Tetragonal EuGd2Ta2O9 from first principles

The starting structure is that of BaBi2Ta2O9 (I4/mmm), with Bi replaced by Gd, and Ba replaced by Eu.

VASP relaxed the atoms and the lattice in PBE+U, with PBE PAW potentials (O, Eu, Gd, Ta_pv), a 520 eV cutoff, Gaussian smearing of 0.05 eV, U = 6 eV on Eu f, U = 6 eV on Gd f and 6×6×6 k-points along the computed cell's own vectors. The spins are collinear and spin–orbit coupling is left out, so no moment has an orbital part. An atom's moment is the part within a sphere round it, so the atoms' moments needn't add up to the cell's. In a test, a search of spin orders like the one below ended with antiparallel spins for three in four known antiferromagnets, and with parallel ones for seven in eight ferromagnets.

Computing times, on virtual CPUs of a shared server
Method | k-points | Work | Runs | Total CPU time
PBE+U (VASP) | 6×6×6 | 1 cell of 14 atoms, relaxed | 6 | 17 h
A total includes any relaxation, mostly from another method's geometry, and further runs for band edges, spin states, other properties or references, whose cells and meshes can differ.

A machine-learned potential finds that the relaxed structure, once disturbed, distorts and gains about 81 meV per atom or more. The PBE+U formation energy is against the pure elements, each relaxed by the same method. It includes the fitted corrections of Wang et al. (2021) that the Materials Project uses: −0.687 eV for each O. In a test on known compounds, such values lay typically 0.05 eV per atom from measured enthalpies, and over 0.18 in one case of ten. It doesn't show whether the crystal is stable against other compounds.

Net spin moment of the 14-atom cell: PBE+U gives 21.00 μB
Formation energy: PBE+U gives −3.540 eV/atom
Volume: PBE+U gives 13.96 Å³ per atom

In PBE+U the state given has parallel spins, and a gap at the computed k-points. Its spins started with sizes of 7 μB on Eu and 7 μB on Gd. The crystal was first relaxed from a start with parallel spins, and two other patterns of signs were then tried at that geometry. The first state is the one given. The nearest other had antiparallel spins that cancel, and lay within 1 meV per atom of Eu or Gd of it, above or below. So small a difference leaves the true order open. The relaxation kept the symmetry of the atoms and their starting spins. Any distortions of under 0.02 Å were then averaged out.

The crystal is tetragonal, I4/mmm (No. 139), with a = 3.944 Å, c = 25.126 Å. These and the sites are of the conventional cell, and the computed one has 14 atoms.

Element | Site | Position | Spin moment in PBE+U (μB)
O | 8g | 0, 1/2, 0.0773 | −0.01
O | 4d | 0, 1/2, 1/4 | −0.04
O | 2b | 0, 0, 1/2 | −0.02
O | 4e | 0, 0, 0.3395 | −0.01
Eu | 2a | 0, 0, 0 | 6.72
Gd | 4e | 0, 0, 0.2048 | 6.84
Ta | 4e | 0, 0, 0.4146 | 0.01